Relaxed structures: Sc3ZrCo8

One point defect at a time was put into Sc3ZrCo8: Sc vacancy (next to 12 Co, 3 Sc and 1 Zr); Co vacancy (site 2 of 4). The perfect cell has 36 atoms. Its lattice was held, and the atoms relaxed.

Sc3ZrCo8 (R3m), relaxed in r2SCAN:
{"group": "R3m", "cell": {"a": 4.804, "c": 23.525}, "sites": [["Co", "3a", 0, 0, 0.3114], ["Co", "3a", 0, 0, 0.8111], ["Co", "9b", 0.0016, 0.5008, 0.5613], ["Co", "9b", 0.167, 0.334, 0.3943], ["Sc", "3a", 0, 0, 0.0003], ["Sc", "3a", 0, 0, 0.1244], ["Sc", "3a", 0, 0, 0.4971], ["Zr", "3a", 0, 0, 0.6229]]}

Sc3ZrCo8 (R3m), relaxed in PBEsol:
{"group": "R3m", "cell": {"a": 4.779, "c": 23.401}, "sites": [["Co", "3a", 0, 0, 0.1889], ["Co", "3a", 0, 0, 0.6887], ["Co", "9b", 0.0006, 0.5003, 0.9391], ["Co", "9b", 0.1674, 0.3347, 0.772], ["Sc", "3a", 0, 0, 0.5029], ["Sc", "3a", 0, 0, 0.8757], ["Sc", "3a", 0, 0, 0.9998], ["Zr", "3a", 0, 0, 0.377]]}

Sc3ZrCo8 (R3m), relaxed in r2SCAN+rVV10:
{"group": "R3m", "cell": {"a": 4.789, "c": 23.463}, "sites": [["Co", "3a", 0, 0, 0.1889], ["Co", "3a", 0, 0, 0.6886], ["Co", "9b", 0.0005, 0.5003, 0.939], ["Co", "9b", 0.1674, 0.3348, 0.772], ["Sc", "3a", 0, 0, 0.5028], ["Sc", "3a", 0, 0, 0.8756], ["Sc", "3a", 0, 0, 0.9997], ["Zr", "3a", 0, 0, 0.3771]]}

A neutral Sc vacancy (next to 12 Co, 3 Sc and 1 Zr) in Sc3ZrCo8 (R3m), 36-atom cell, spin-polarized, relaxed in r2SCAN:
35
Lattice="0 8.3199 0 7.2053 -4.16 0 -2.4018 -1.3867 -7.8415" pbc="T T T"
Co -0.003 0.015 -7.32
Co 4.777 -0.015 -7.322
Co 2.413 4.15 -7.32
Zr 4.798 -2.789 -6.849
Zr 2.385 1.39 -6.849
Zr 0.005 5.549 -6.401
Co 2.453 -2.747 -5.364
Co -1.24 -0.667 -5.373
Co 1.25 -0.662 -5.364
Co 3.633 -0.676 -5.37
Co -0.001 1.354 -5.369
Co 4.75 1.413 -5.379
Co -1.205 3.407 -5.379
Co 1.204 3.419 -5.373
Co 3.574 3.482 -5.369
Sc 4.817 -2.784 -3.822
Sc 2.399 1.404 -3.822
Co 2.523 -1.317 -3.391
Co 0 2.677 -3.416
Co 4.72 2.821 -3.416
Sc 0.025 -0.41 -3.04
Sc 5.127 0.187 -3.046
Sc 2.059 4.386 -3.04
Co 6.018 -2.132 -1.46
Co 1.191 2.048 -1.456
Co 3.564 2.118 -1.46
Co 4.771 4.167 -1.456
Co 3.627 -2.048 -1.401
Co 2.442 0.005 -1.401
Co 5.98 2.087 -1.423
Co -0.006 4.135 -1.423
Co 1.222 6.252 -1.333
Sc 4.747 -0.033 -0.03
Sc 2.386 4.236 -0.023
Sc 0.058 8.269 -0.023

A neutral Sc vacancy (next to 12 Co, 3 Sc and 1 Zr) in Sc3ZrCo8 (R3m), 36-atom cell, spin-polarized, relaxed in PBEsol:
35
Lattice="0 8.2769 0 7.168 -4.1384 0 -2.3893 -1.3795 -7.8004" pbc="T T T"
Co 0.003 -0.013 -7.285
Co 4.786 0.005 -7.252
Co 2.38 4.147 -7.285
Zr 4.781 -2.76 -6.772
Zr 2.389 1.382 -6.772
Zr 0.001 5.519 -6.45
Co 2.437 -2.721 -5.36
Co -1.252 -0.667 -5.365
Co 1.252 -0.667 -5.36
Co 4.731 1.421 -5.351
Co -1.183 3.386 -5.351
Co 1.185 3.388 -5.365
Co 3.61 -0.675 -5.322
Co 0 1.347 -5.332
Co 3.556 3.465 -5.332
Sc 4.775 -2.759 -3.783
Sc 2.387 1.376 -3.783
Co 2.49 -1.321 -3.388
Co 0.002 2.632 -3.392
Co 4.67 2.824 -3.392
Sc 0.001 -0.396 -3.047
Sc 5.107 0.189 -3.044
Sc 2.047 4.337 -3.047
Co 5.99 -2.097 -1.442
Co 3.588 -2.039 -1.414
Co 2.417 -0.012 -1.414
Co 1.185 2.05 -1.44
Co 3.568 2.097 -1.442
Co 5.967 2.07 -1.369
Co -0.002 4.133 -1.369
Co 4.758 4.14 -1.44
Co 1.216 6.22 -1.332
Sc 0.037 -0.02 -0.037
Sc 4.748 -0.018 -0.036
Sc 2.39 4.18 -0.037

A neutral Sc vacancy (next to 12 Co, 3 Sc and 1 Zr) in Sc3ZrCo8 (R3m), 36-atom cell, spin-polarized, relaxed in r2SCAN+rVV10:
35
Lattice="0 8.2947 0 7.1834 -4.1474 0 -2.3945 -1.3825 -7.821" pbc="T T T"
Co -0.002 0.014 -7.302
Co 4.765 -0.014 -7.3
Co 2.406 4.138 -7.302
Zr 4.785 -2.779 -6.828
Zr 2.38 1.386 -6.828
Zr 0.005 5.533 -6.399
Co 2.443 -2.738 -5.35
Co -1.236 -0.667 -5.358
Co 1.245 -0.662 -5.35
Co 3.622 -0.674 -5.355
Co -0.001 1.35 -5.355
Co 4.739 1.409 -5.363
Co -1.199 3.4 -5.363
Co 1.199 3.411 -5.358
Co 3.563 3.472 -5.355
Sc 4.801 -2.775 -3.813
Sc 2.392 1.398 -3.813
Co 2.51 -1.316 -3.382
Co -0.001 2.67 -3.406
Co 4.706 2.812 -3.406
Sc 0.022 -0.401 -3.03
Sc 5.106 0.183 -3.035
Sc 2.058 4.367 -3.03
Co 6 -2.126 -1.456
Co 1.187 2.041 -1.453
Co 3.554 2.112 -1.456
Co 4.756 4.155 -1.453
Co 3.615 -2.041 -1.398
Co 2.435 0.004 -1.398
Co 5.964 2.079 -1.419
Co -0.007 4.125 -1.419
Co 1.218 6.233 -1.334
Sc 4.737 -0.03 -0.028
Sc 2.38 4.219 -0.023
Sc 0.055 8.247 -0.023

A neutral Co vacancy (site 2 of 4) in Sc3ZrCo8 (R3m), 36-atom cell, relaxed in r2SCAN:
35
Lattice="0 8.3199 0 7.2053 -4.16 0 -2.4018 -1.3867 -7.8415" pbc="T T T"
Sc 4.793 -5.539 -7.837
Sc 0.001 2.761 -7.837
Co 0.026 -0.045 -7.327
Co 4.804 0 -7.327
Co 2.376 4.205 -7.327
Zr 4.822 -2.786 -6.826
Zr 2.4 1.408 -6.826
Zr -0.018 5.536 -6.766
Co 2.403 -2.734 -5.399
Co 1.235 -0.712 -5.399
Co 3.578 -0.707 -5.418
Co 0.006 1.387 -5.362
Co 3.606 3.472 -5.362
Co -1.199 -0.697 -5.347
Co 4.794 1.39 -5.348
Co -1.203 3.457 -5.348
Co 1.199 3.47 -5.347
Sc 4.802 -2.778 -3.871
Sc 2.397 1.388 -3.871
Sc 0.007 5.55 -3.839
Co 0.001 2.772 -3.4
Co 4.803 2.775 -3.4
Sc -0.014 0.015 -2.909
Sc 4.813 0.005 -2.931
Sc 2.408 4.14 -2.909
Co 3.572 -2.063 -1.403
Co 5.999 -2.079 -1.449
Co 2.401 -0.035 -1.403
Co 1.202 2.072 -1.437
Co 3.601 2.074 -1.449
Co 6.009 2.087 -1.446
Co 0.008 4.16 -1.446
Co 4.797 4.165 -1.437
Co 1.221 6.251 -1.386
Sc 4.814 0.006 -0.037

A neutral Co vacancy (site 2 of 4) in Sc3ZrCo8 (R3m), 36-atom cell, relaxed in PBEsol:
35
Lattice="0 8.2769 0 7.168 -4.1384 0 -2.3893 -1.3795 -7.8004" pbc="T T T"
Sc 4.769 -5.511 -7.799
Sc 0.001 2.747 -7.799
Co 0.025 -0.044 -7.287
Co 4.779 0 -7.287
Co 2.364 4.182 -7.287
Zr 4.795 -2.77 -6.788
Zr 2.388 1.399 -6.788
Zr -0.016 5.508 -6.743
Co 2.39 -2.724 -5.361
Co 1.225 -0.706 -5.361
Co 3.563 -0.702 -5.379
Co -1.194 -0.693 -5.322
Co 0.005 1.379 -5.337
Co 4.771 1.382 -5.322
Co -1.196 3.441 -5.322
Co 1.192 3.451 -5.322
Co 3.587 3.453 -5.337
Sc 4.776 -2.761 -3.848
Sc 2.386 1.378 -3.848
Sc 0.006 5.521 -3.824
Co 0.003 2.755 -3.381
Co 4.777 2.763 -3.381
Sc -0.011 0.012 -2.895
Sc 4.787 0.005 -2.911
Sc 2.394 4.123 -2.895
Co 3.557 -2.053 -1.405
Co 5.969 -2.068 -1.439
Co 2.39 -0.031 -1.405
Co 1.196 2.062 -1.426
Co 3.583 2.065 -1.439
Co 5.976 2.075 -1.437
Co 0.006 4.138 -1.437
Co 4.773 4.144 -1.426
Co 1.211 6.217 -1.388
Sc 4.789 0.006 -0.029

A neutral Co vacancy (site 2 of 4) in Sc3ZrCo8 (R3m), 36-atom cell, relaxed in r2SCAN+rVV10:
35
Lattice="0 8.2947 0 7.1834 -4.1474 0 -2.3945 -1.3825 -7.821" pbc="T T T"
Sc 4.778 -5.523 -7.817
Sc 0.001 2.752 -7.817
Co 0.026 -0.046 -7.308
Co 4.789 0 -7.308
Co 2.368 4.193 -7.308
Zr 4.807 -2.777 -6.807
Zr 2.393 1.404 -6.807
Zr -0.019 5.519 -6.75
Co 2.396 -2.726 -5.38
Co 1.232 -0.71 -5.38
Co 3.567 -0.706 -5.399
Co -1.196 -0.695 -5.333
Co 0.006 1.383 -5.348
Co 4.78 1.386 -5.334
Co -1.199 3.447 -5.334
Co 1.195 3.459 -5.333
Co 3.595 3.461 -5.348
Sc 4.786 -2.768 -3.86
Sc 2.39 1.382 -3.86
Sc 0.008 5.534 -3.829
Co 0.002 2.763 -3.391
Co 4.788 2.767 -3.391
Sc -0.012 0.014 -2.902
Sc 4.797 0.005 -2.923
Sc 2.4 4.13 -2.902
Co 3.561 -2.056 -1.404
Co 5.981 -2.072 -1.445
Co 2.394 -0.035 -1.404
Co 1.199 2.065 -1.433
Co 3.59 2.068 -1.445
Co 5.99 2.081 -1.442
Co 0.008 4.147 -1.442
Co 4.782 4.153 -1.433
Co 1.217 6.233 -1.387
Sc 4.8 0.006 -0.036
